Crystal record: Ba3LaSi8 (Cmmm)

Ba3LaSi8 was built from Ba3SrSi8 (Cmmm; itself made from BaSi2 by substitution) by replacing Sr by La.

VASP relaxed the cell in PBEsol, with PBE PAW potentials (Si, Ba_sv, La), a 500 eV cutoff, Gaussian smearing of 0.1 eV. A copy was also relaxed with the machine-learned potential SevenNet-l3i5.

Computing times, on virtual CPUs of a shared server
Method | k-points | One run
PBEsol (VASP) | 5×5×4 | not given
r2SCAN (Quantum ESPRESSO) | 5×5×4 | 4.7 min on 6 CPUs
SevenNet-l3i5 | n/a | under 1 s on 1 CPU
One run is the wall time to compute the 12-atom cell from scratch, at fixed geometry with those k-points, plus any analysis of its bands, orbitals and charges, which differs between methods.

The density of states is a broadened average over interpolated bands, and can be 20% or more from the value at the Fermi level itself.

{"space_group": "Cmmm (No. 65)", "abc_angstrom": [8.305, 9.621, 7.073], "angles": [90, 90, 90], "sites": [["Si", "8m", 0.25, 0.25, 0.1657], ["Si", "8n", 0, 0.2583, 0.3287], ["La", "2b", 0, 0.5, 0], ["Ba", "2a", 0, 0, 0], ["Ba", "4h", 0.2463, 0, 0.5]]}

Property | PBEsol | SevenNet-l3i5
Formation energy (eV/atom) | −0.439 | −0.395
Volume per atom (Å³) | 23.55 | 24.36
Bulk modulus (GPa) | n/a | 59
Density of states within 0.4 eV of E_F (states/eV per atom) | 0.53 | n/a

It has no band gap in PBEsol, and the states at the Fermi level are mainly Si p and Si s.

At 0 K, SevenNet-l3i5 finds no imaginary vibration in a supercell of 48 atoms.